Relaxed structures: Zn2SnAs3

One point defect at a time was put into Zn2SnAs3: Zn vacancy (site 1 of 2); Sn vacancy. The perfect cell has 36 atoms. Its lattice was held, and the atoms relaxed.

A neutral Zn vacancy (site 1 of 2) in Zn2SnAs3 (Cc), 36-atom cell, relaxed in r2SCAN:
35
Lattice="-1.2131 -6.1289 -6.6541 -1.2131 6.1289 -6.6541 9.4265 0 -6.6502" pbc="T T T"
As 6.852 1.027 -17.414
Zn 5.873 -1.022 -16.564
As 5.673 -1.037 -14.136
As 5.852 2.958 -14.147
As 2.311 1.119 -13.952
Sn 1.021 -1.097 -13.319
Sn 8.135 -1.103 -13.305
Zn 4.725 1.009 -13.256
Zn 8.131 3.148 -13.285
Zn 8.196 -5.087 -13.185
Zn 4.595 -3.054 -13.245
As 1.164 3.183 -10.86
As 8.168 3.152 -10.869
As 4.672 -2.89 -10.816
As 4.523 1.037 -10.844
As 1.176 -1.141 -10.715
As 8.16 -1.104 -10.701
As 4.69 4.933 -10.665
Sn -0.084 1.058 -10.057
Zn 6.965 -3.104 -9.921
Zn 3.493 -0.937 -9.945
Sn 6.941 1.08 -9.942
Zn 3.375 2.959 -9.944
Sn 3.801 -5.063 -9.848
Zn -0.397 -2.718 -9.773
As -0.017 -3.205 -7.478
As 3.331 -0.964 -7.506
As 3.509 2.879 -7.506
As -0.21 5.169 -7.451
As 0.01 1.126 -7.394
As 7.09 1.131 -7.332
Zn 2.227 -2.99 -6.615
Sn 5.835 -1.051 -6.636
As 2.31 1.008 -6.409
Zn 0.924 -1.411 -3.118

A neutral Zn vacancy (site 1 of 2) in Zn2SnAs3 (Cc), 36-atom cell, relaxed in PBEsol:
35
Lattice="-1.2057 -6.0965 -6.6302 -1.2057 6.0965 -6.6302 9.3825 0 -6.6289" pbc="T T T"
As 6.82 1.024 -17.353
Zn 5.851 -1.008 -16.5
As 5.639 -1.038 -14.093
As 5.841 2.922 -14.105
As 2.312 1.127 -13.931
Sn 1.028 -1.078 -13.27
Sn 8.105 -1.098 -13.265
Zn 4.567 -3.031 -13.183
Zn 4.695 0.998 -13.224
Zn 8.107 3.118 -13.249
Zn 8.159 -5.055 -13.134
As 4.651 -2.877 -10.773
As 4.489 1.037 -10.823
As 8.121 3.15 -10.845
As 1.179 3.184 -10.831
As 1.19 -1.146 -10.667
As 8.116 -1.118 -10.657
As 4.683 4.914 -10.607
Sn -0.066 1.057 -10.016
Sn 3.623 -5.04 -9.884
Zn 6.917 -3.099 -9.881
Zn 3.494 -0.932 -9.904
Sn 6.905 1.073 -9.905
Zn 3.373 2.957 -9.906
Zn -0.396 -2.709 -9.741
As 0 -3.203 -7.457
As 3.322 -0.965 -7.479
As 3.508 2.865 -7.483
As 0.03 1.127 -7.351
As -0.219 5.144 -7.418
As 7.06 1.137 -7.294
Zn 2.232 -2.984 -6.595
Sn 5.817 -1.059 -6.599
As 2.332 1.003 -6.35
Zn 0.931 -1.392 -3.106

A neutral Sn vacancy in Zn2SnAs3 (Cc), 36-atom cell, relaxed in r2SCAN:
35
Lattice="-1.2131 -6.1289 -6.6541 -1.2131 6.1289 -6.6541 9.4265 0 -6.6502" pbc="T T T"
As 6.888 1.018 -17.532
Zn 5.854 -0.979 -16.612
As 5.866 -1.026 -14.143
As 5.873 2.977 -14.091
As 2.321 1.141 -14.007
Zn 4.611 -2.971 -13.291
Sn 1.065 -1.066 -13.305
Zn 4.712 0.981 -13.31
Zn 8.164 3.031 -13.289
As 8.11 -1.065 -13.165
As 4.454 0.998 -10.867
As 4.68 -2.92 -10.838
As 1.152 3.087 -10.827
As 8.265 3.197 -10.839
As 1.164 -1.137 -10.688
As 4.693 5.02 -10.64
Sn 3.413 -5.033 -9.98
Zn -0.132 -3.065 -9.908
Zn 3.487 -1.017 -9.869
Sn -0.13 1.01 -9.943
Zn 3.411 3.034 -9.911
Zn 6.754 -3.47 -9.773
Sn 6.738 1.419 -9.835
As -0.115 -2.985 -7.463
As 3.322 -1.033 -7.461
As 3.53 2.936 -7.464
As -0.204 5.093 -7.437
As -0.102 0.945 -7.318
As 7.085 1.111 -7.303
Zn -1.164 -5.055 -6.662
Zn 2.196 -3.036 -6.608
Sn 5.772 -1.075 -6.606
Zn 2.29 1.008 -6.581
As 2.152 1.051 -4.134
Zn 1.618 -1.047 -3.098

A neutral Sn vacancy in Zn2SnAs3 (Cc), 36-atom cell, relaxed in PBEsol:
35
Lattice="-1.2057 -6.0965 -6.6302 -1.2057 6.0965 -6.6302 9.3825 0 -6.6289" pbc="T T T"
As 6.847 1.011 -17.484
Zn 5.833 -0.972 -16.546
As 5.836 -1.024 -14.1
As 2.322 1.147 -13.951
As 5.852 2.949 -14.037
Zn 4.591 -2.956 -13.253
Sn 1.066 -1.061 -13.264
Zn 4.694 0.967 -13.268
Zn 8.133 3.005 -13.248
As 8.067 -1.058 -13.085
As 4.661 -2.893 -10.815
As 4.412 0.994 -10.843
As 1.158 3.072 -10.798
As 8.236 3.201 -10.818
As 1.174 -1.143 -10.647
As 4.682 4.982 -10.593
Sn 3.397 -5.007 -9.948
Zn -0.134 -3.042 -9.864
Sn -0.127 1 -9.905
Zn 3.399 3.017 -9.876
Zn 3.481 -1.01 -9.826
Sn 6.705 1.419 -9.806
Zn 6.717 -3.452 -9.737
As -0.114 -2.964 -7.439
As 3.291 -1.032 -7.435
As 3.521 2.904 -7.447
As -0.213 5.064 -7.41
As -0.094 0.939 -7.282
As 7.062 1.117 -7.265
Zn -1.145 -5.023 -6.644
Zn 2.177 -3.028 -6.586
Sn 5.743 -1.067 -6.582
Zn 2.281 1.002 -6.554
As 2.126 1.054 -4.125
Zn 1.62 -1.04 -3.083
